Relaxed structures: HfZr2S6

Biaxial strain was applied to HfZr2S6 in the (0001) plane. Positive strain is tensile. The atoms and the rest of the lattice relaxed, so that the only stress is the imposed one.

HfZr2S6 (P-3m1), -1.5% biaxial strain in the (0001) plane, relaxed in PBEsol (ABINIT):
{"group": "P-3m1", "cell": {"a": 4.616, "c": 8.879}, "sites": [["Hf", "1a", 0, 0, 0], ["S", "2c", 0, 0, 0.284], ["S", "2d", "1/3", "2/3", 0.0442], ["S", "2d", "1/3", "2/3", 0.6198], ["Zr", "2d", "1/3", "2/3", 0.3329]]}

HfZr2S6 (P-3m1), -3% biaxial strain in the (0001) plane, relaxed in PBEsol (ABINIT):
{"group": "P-3m1", "cell": {"a": 4.545, "c": 9.367}, "sites": [["Hf", "1a", 0, 0, 0], ["S", "2c", 0, 0, 0.2714], ["S", "2d", "1/3", "2/3", 0.0561], ["S", "2d", "1/3", "2/3", 0.6069], ["Zr", "2d", "1/3", "2/3", 0.3323]]}

HfZr2S6 (P-3m1), -4.5% biaxial strain in the (0001) plane, relaxed in PBEsol (ABINIT):
{"group": "P-3m1", "cell": {"a": 4.475, "c": 9.961}, "sites": [["Hf", "1a", 0, 0, 0], ["S", "2c", 0, 0, 0.2589], ["S", "2d", "1/3", "2/3", 0.0686], ["S", "2d", "1/3", "2/3", 0.5949], ["Zr", "2d", "1/3", "2/3", 0.3321]]}

HfZr2S6 (P-3m1), -4.5% biaxial strain in the (0001) plane, other dimensions held, relaxed in PBEsol (ABINIT):
{"group": "P-3m1", "cell": {"a": 4.475, "c": 8.692}, "sites": [["Hf", "1a", 0, 0, 0], ["S", "2c", 0, 0, 0.2868], ["S", "2d", "1/3", "2/3", 0.0401], ["S", "2d", "1/3", "2/3", 0.6232], ["Zr", "2d", "1/3", "2/3", 0.3334]]}
